Trigonal HfWTiN3 from first principles

This crystal was derived from HfZrTiN3 (P-3m1; itself made from HfN by substitution) by replacing Zr by W.

How was it computed?
r2SCAN: meta-GGA DFT (our DFT code), gave the structure
HSE06: hybrid DFT (our DFT code), relaxed for itself
PBEsol: plane-wave DFT (our DFT code), relaxed for itself

Computing times, on virtual CPUs of a shared AMD EPYC server
Method | k-points | One run
r2SCAN (our DFT code) | 12×12×2 | 59 s on 1 CPU
r2SCAN (GPAW) | 12×12×2 | not given
PBEsol (our DFT code) | 12×12×2 | 33 s on 1 CPU
r2SCAN+D3(BJ) (our DFT code) | 12×12×2 | 42 s on 1 CPU
MS-PBEl (VASP) | 12×12×2 | not given
HSE06 (our DFT code) | 11×11×2 | 64 s on 6 CPUs
HSEsol (our DFT code) | 11×11×2 | 53 s on 6 CPUs
PBEsol+DMFT (w2dynamics) | 14×14×4 | not given
One run is the wall time to compute the 12-atom cell from scratch, at fixed geometry with those k-points, plus any analysis of its bands, orbitals and charges, which differs between methods. DMFT's k-points and times are for primitive cells, which can have fewer atoms, and one run covers its bands and all the iterations of its loop.

A machine-learned potential finds that this structure, once disturbed, distorts and gains at least 34 meV per atom. HSE06 tends to make a metal's bands too wide and its moments too large, so a GGA is often nearer to measurement. The density of states is a broadened average over interpolated bands, and can be 20% or more from the value at the Fermi level itself.

What does the calculation predict?
Property | r2SCAN | HSE06 | PBEsol
Formation energy (eV/atom) | −1.214 | −1.086 | −1.259
Volume per atom (Å³) | 10.39 | 10.25 | 10.21
Bulk modulus (GPa) | n/a | n/a | 316
Density of states within 0.4 eV of E_F (states/eV per atom) | 0.44 | 0.36 | 0.44
Shear modulus (GPa) | n/a | n/a | 138
Debye temperature from elasticity (K) | n/a | n/a | 514

It has no band gap in r2SCAN, and the states at the Fermi level are mainly Ti d and W d. It has none in HSE06 or HSEsol either. Dynamical mean-field theory (PBEsol+DMFT in w2dynamics; U = 4.6 eV and J = 0.57 eV on Ti d; a static U of 6 eV on N p) describes the paramagnet at 600 K. Such results depend on U and J, and some true Mott insulators stay metals. The paramagnet is a Fermi liquid. It has a mass enhancement of 1.1 and no large unscreened d moment.

What is known of its stability?
At 0 K, PBEsol finds no imaginary vibration at the zone centre, though the machine-learned potential PET-OMAD-S finds it unstable, with imaginary vibration at the zone centre (down to 47i cm⁻¹).

Where are the atoms?
The crystal is trigonal, P-3m1 (No. 164), with a = 3.096 Å, c = 15.021 Å. Its sites are N 2c (0, 0, 0.2528), 2d (1/3, 2/3, 0.4115), 2d (2/3, 1/3, 0.0854); Ti 2d (2/3, 1/3, 0.3314); W 2d (1/3, 2/3, 0.1708); Hf 1b (0, 0, 1/2), 1a (0, 0, 0).